Computed properties of Mg3PBr3 (Pm)

Mg3PBr3 was built from Cd3PCl3 (Pm) by replacing Cd by Mg, then replacing Cl by Br.

r2SCAN: meta-GGA DFT (our DFT code), gave the structure
HSE06: hybrid DFT (our DFT code), at the r2SCAN geometry
PBEsol: plane-wave DFT (VASP), relaxed for itself
SCAN: meta-GGA DFT (VASP), relaxed for itself

Computing times, on virtual CPUs of a shared AMD EPYC server
Method | k-points | One run
r2SCAN (our DFT code) | 4×6×4 | 56 s on 1 CPU
PBEsol (VASP) | 4×6×4 | not given
SCAN (VASP) | 4×6×4 | not given
HSE06 (our DFT code) | 2×4×2 | 44 s on 1 CPU
HSE03 (VASP) | 2×4×2 | not given
One run is the wall time to compute the 7-atom cell from scratch, at fixed geometry with those k-points, plus any analysis of its bands, orbitals and charges, which differs between methods.

The formation energy's elemental references include the Br2 molecule and orthorhombic P.

Property | r2SCAN | HSE06 | PBEsol | SCAN
Band gap (eV) | 2.54 | 2.88 | 1.88 | 2.53
Formation energy (eV/atom) | −1.368 | n/a | −1.173 | −1.362
Volume per atom (Å³) | 29.89 | n/a | 29.45 | 29.29
Mean static permittivity | 6.0 | n/a | 6.5 | n/a
Bulk modulus (GPa) | n/a | n/a | 17 | n/a
Harmonic-mean electron mass (m_e) | 0.294 | n/a | 0.265 | 0.293
Mean electronic permittivity | 3.47 | n/a | 3.86 | n/a
Shear modulus (GPa) | n/a | n/a | 8 | n/a

In r2SCAN the gap is direct; the valence edge is mainly P p; the conduction edge is mainly Mg s. The machine-learned potential PET-OMat-S+D3(BJ) has no result, as its cell changes shape by over a third as it relaxes.

At 0 K, r2SCAN finds no imaginary vibration at the zone centre.

The crystal is monoclinic (Pm). Its primitive cell in fractional coordinates:
a, b, c = 6.799, 4.256, 7.23 Å; α, β, γ = 90°, 89.9°, 90°
P 0.3586 0 0.9522
Br 0.8574 0 0.3003
Br 0.8569 0.5 0.8048
Br 0.3792 0.5 0.4574
Mg 0.0021 0 0.9767
Mg 0.4864 0 0.2644
Mg 0.4609 0.5 0.8204